Relaxed structures: CaMg2As2

Superlattices of CaMg2As2 and CaMg2P2 were built with (0001) interfaces. Each has n planes of As and then n of P, and n was varied. Each stands free: its atoms and lattice relaxed, so the two kinds of layer share one in-plane lattice. The two pure crystals are given unstrained, in the same structure.

CaMg2As2 (P-3m1), relaxed in r2SCAN (VASP):
{"group": "P-3m1", "cell": {"a": 4.345, "c": 7.122}, "sites": [["As", "2d", "1/3", "2/3", 0.7487], ["Ca", "1a", 0, 0, 0], ["Mg", "2d", "1/3", "2/3", 0.3664]]}

CaMg2AsP (P3m1), 1 + 1 superlattice, relaxed in r2SCAN (VASP):
{"group": "P3m1", "cell": {"a": 4.286, "c": 7.037}, "sites": [["As", "1c", "2/3", "1/3", 0.2503], ["Ca", "1a", 0, 0, 0.996], ["Mg", "1b", "1/3", "2/3", 0.3706], ["Mg", "1c", "2/3", "1/3", 0.6385], ["P", "1b", "1/3", "2/3", 0.7447]]}

CaMg2AsP (P3m1), 1 + 1 superlattice, relaxed in PBEsol (VASP):
{"group": "P3m1", "cell": {"a": 4.276, "c": 6.956}, "sites": [["As", "1c", "2/3", "1/3", 0.2457], ["Ca", "1a", 0, 0, 0.9955], ["Mg", "1b", "1/3", "2/3", 0.3699], ["Mg", "1c", "2/3", "1/3", 0.6399], ["P", "1b", "1/3", "2/3", 0.749]]}

CaMg2AsP (P-3m1), 2 + 2 superlattice, relaxed in PBEsol (VASP):
{"group": "P-3m1", "cell": {"a": 4.277, "c": 13.91}, "sites": [["As", "2d", "1/3", "2/3", 0.874], ["Ca", "1a", 0, 0, 0], ["Ca", "1b", 0, 0, 0.5], ["Mg", "2d", "1/3", "2/3", 0.1876], ["Mg", "2d", "1/3", "2/3", 0.6774], ["P", "2d", "1/3", "2/3", 0.3777]]}

CaMg2AsP (P3m1), 3 + 3 superlattice, relaxed in r2SCAN (VASP):
{"group": "P3m1", "cell": {"a": 4.287, "c": 21.112}, "sites": [["As", "1b", "1/3", "2/3", 0.9161], ["As", "1c", "2/3", "1/3", 0.0869], ["As", "1c", "2/3", "1/3", 0.7472], ["Ca", "1a", 0, 0, 0.0017], ["Ca", "1a", 0, 0, 0.335], ["Ca", "1a", 0, 0, 0.6619], ["Mg", "1b", "1/3", "2/3", 0.1268], ["Mg", "1b", "1/3", "2/3", 0.4541], ["Mg", "1b", "1/3", "2/3", 0.7868], ["Mg", "1c", "2/3", "1/3", 0.216], ["Mg", "1c", "2/3", "1/3", 0.5427], ["Mg", "1c", "2/3", "1/3", 0.8767], ["P", "1b", "1/3", "2/3", 0.2517], ["P", "1b", "1/3", "2/3", 0.5786], ["P", "1c", "2/3", "1/3", 0.4179]]}

CaMg2AsP (P3m1), 3 + 3 superlattice, relaxed in PBEsol (VASP):
{"group": "P3m1", "cell": {"a": 4.276, "c": 20.871}, "sites": [["As", "1b", "1/3", "2/3", 0.9176], ["As", "1c", "2/3", "1/3", 0.0856], ["As", "1c", "2/3", "1/3", 0.7454], ["Ca", "1a", 0, 0, 0.0018], ["Ca", "1a", 0, 0, 0.3351], ["Ca", "1a", 0, 0, 0.6615], ["Mg", "1b", "1/3", "2/3", 0.1268], ["Mg", "1b", "1/3", "2/3", 0.4535], ["Mg", "1b", "1/3", "2/3", 0.7863], ["Mg", "1c", "2/3", "1/3", 0.2168], ["Mg", "1c", "2/3", "1/3", 0.543], ["Mg", "1c", "2/3", "1/3", 0.8768], ["P", "1b", "1/3", "2/3", 0.2534], ["P", "1b", "1/3", "2/3", 0.5798], ["P", "1c", "2/3", "1/3", 0.4164]]}
